Crystal record: Hf2PtSe3STe2 (Cm)

This crystal was derived from Hf2PtSe4Te2 (Cm; itself made from HfSe2 by substitution) by replacing 25% of the Se by S in an ordered pattern.

The geometry is from r2SCAN+D3(BJ) (our DFT code, 500 eV cutoff) under symmetry constraints. Single-point runs followed with the hybrid HSE06+D3(BJ) (our DFT code). Values from rVV10 (our DFT code) follow a separate relaxation.

Computing times, on virtual CPUs of a shared Intel Xeon server
Method | k-points | One run
r2SCAN+D3(BJ) (our DFT code) | 8×5×8 | 5.2 min on 6 CPUs
r2SCAN+D3(BJ) (VASP) | 8×5×8 | not given
rVV10 (our DFT code) | 8×5×8 | 3.4 min on 4 CPUs
HSE06+D3(BJ) (our DFT code) | 4×3×4 | 5.3 min on 2 CPUs
One run is the wall time to compute the 9-atom cell from scratch, at fixed geometry with those k-points, plus any analysis of its bands, orbitals and charges, which differs between methods.

Spin-orbit coupling is left out of the properties listed below, though the crystal holds Pt and Te. The formation energy's elemental references include the S8 molecule.

The crystal is monoclinic (Cm). Its primitive cell in extended XYZ format, in Å:
9
Lattice="0 3.7881 0 0.0977 0 6.3088 9.512 -1.8941 0.1517" pbc="T T T"
S 8.491 0 1.486
Se 7.568 1.894 4.643
Se 4.287 0 4.814
Se 0.982 1.894 5.019
Te 5.423 1.894 1.812
Te 1.887 0 1.773
Hf 6.713 0 6.233
Hf 3.343 1.894 6.346
Pt 9.354 1.894 0.175

Its r2SCAN+D3(BJ) energy of mixing from Hf2PtSe4Te2 and Hf2PtS4Te2 in the Cm structure is +11 meV/atom.

Property | r2SCAN+D3(BJ) | HSE06+D3(BJ) | rVV10
Band gap (eV) | 0.30 | 0.69 | 0.16
Formation energy (eV/atom) | −0.997 | n/a | −0.817
Volume per atom (Å³) | 25.25 | n/a | 25.94
Harmonic-mean electron mass (m_e) | 1.692 | n/a | n/a
Harmonic-mean hole mass (m_e) | 0.28 | n/a | n/a

In r2SCAN+D3(BJ) the gap is indirect; the conduction edge is mainly Se p, Hf d and Pt d.